Relaxed structures: Sr2TiNbO6

Biaxial strain was applied to Sr2TiNbO6 in the (001) plane. Positive strain is tensile. The atoms and the rest of the lattice relaxed, so that the only stress is the imposed one.

Sr2TiNbO6 (I4/m), +1% biaxial strain in the (001) plane, relaxed in PBE (VASP):
{"group": "I4/m", "cell": {"a": 5.703, "c": 7.976}, "sites": [["Nb", "2a", 0, 0, 0], ["O", "4e", 0, 0, 0.2514], ["O", "8h", 0.2325, 0.266, 0.5], ["Sr", "4d", 0, 0.5, 0.25], ["Ti", "2b", 0, 0, 0.5]]}

Sr2TiNbO6 (I4/m), +2% biaxial strain in the (001) plane, relaxed in PBE (VASP):
{"group": "I4/m", "cell": {"a": 5.76, "c": 7.932}, "sites": [["Nb", "2a", 0, 0, 0], ["O", "4e", 0, 0, 0.2517], ["O", "8h", 0.2418, 0.2575, 0.5], ["Sr", "4d", 0, 0.5, 0.25], ["Ti", "2b", 0, 0, 0.5]]}

Sr2TiNbO6 (I4/m), +3% biaxial strain in the (001) plane, relaxed in PBE (VASP):
{"group": "I4/m", "cell": {"a": 5.816, "c": 7.892}, "sites": [["Nb", "2a", 0, 0, 0], ["O", "4e", 0, 0, 0.252], ["O", "8h", 0.2479, 0.7481, 0], ["Sr", "4d", 0, 0.5, 0.25], ["Ti", "2b", 0, 0, 0.5]]}

Sr2TiNbO6 (I4/m), +3% biaxial strain in the (001) plane, other dimensions held, relaxed in PBE (VASP):
{"group": "I4/m", "cell": {"a": 5.816, "c": 8.026}, "sites": [["Nb", "2a", 0, 0, 0], ["O", "4e", 0, 0, 0.2512], ["O", "8h", 0.2446, 0.7449, 0], ["Sr", "4d", 0, 0.5, 0.25], ["Ti", "2b", 0, 0, 0.5]]}
